Monoclinic Cu2HfS3 from first principles

The starting structure is a calculated one from the Alexandria database (agm002182236).

How was it computed?
HSE06: hybrid DFT (our DFT code), gave the structure
r2SCAN: meta-GGA DFT (our DFT code), relaxed for itself
HISS+SOC: hybrid DFT (our DFT code), at the HSE06 geometry

Computing times, on virtual CPUs of a shared AMD EPYC server
Method | k-points | One run
HSE06 (our DFT code) | 6×4×6 | 62 s on 8 CPUs
r2SCAN (our DFT code) | 6×4×6 | 86 s on 1 CPU
HISS+SOC (our DFT code) | 4×2×4 | 3.7 min on 6 CPUs
One run is the wall time to compute the 12-atom cell from scratch, at fixed geometry with those k-points, plus any analysis of its bands, orbitals and charges, which differs between methods.

The formation energy's elemental references include the S8 molecule. HISS is a doubly range-separated hybrid on PBE, with exact exchange only at middle range.

Where are the atoms?
The crystal is monoclinic (C2/m). Its primitive cell in extended XYZ format, in Å:
12
Lattice="0 3.7471 0 -0.7002 0 6.7043 9.1701 -1.8735 0.0475" pbc="T T T"
S 1.034 0 5.752
S 7.436 1.874 1
S 4.322 0 1.425
S 4.148 1.874 5.327
S 7.182 0 4.441
S 1.288 1.874 2.311
Cu 0.618 0 1.17
Cu 7.851 1.874 5.582
Cu 5.166 0 3.475
Cu 3.304 1.874 3.277
Hf 5.733 0 6.384
Hf 2.737 1.874 0.368

What does the calculation predict?
Method | Band gap (eV) | Formation energy (eV/atom) | Volume per atom (Å³) | Harmonic-mean electron mass (m_e)
HSE06 | 1.73 | −1.035 | 19.21 | n/a
r2SCAN | 0.80 | −1.037 | 18.61 | 0.810
HISS+SOC | 2.10 | n/a | n/a | n/a

In HSE06 the gap is nearly direct. mBJ in the program VASP has no result, as it failed a test of convergence.

What is known of its stability?
At 0 K, PBEsol in our DFT code finds a vibration that is very soft or unstable.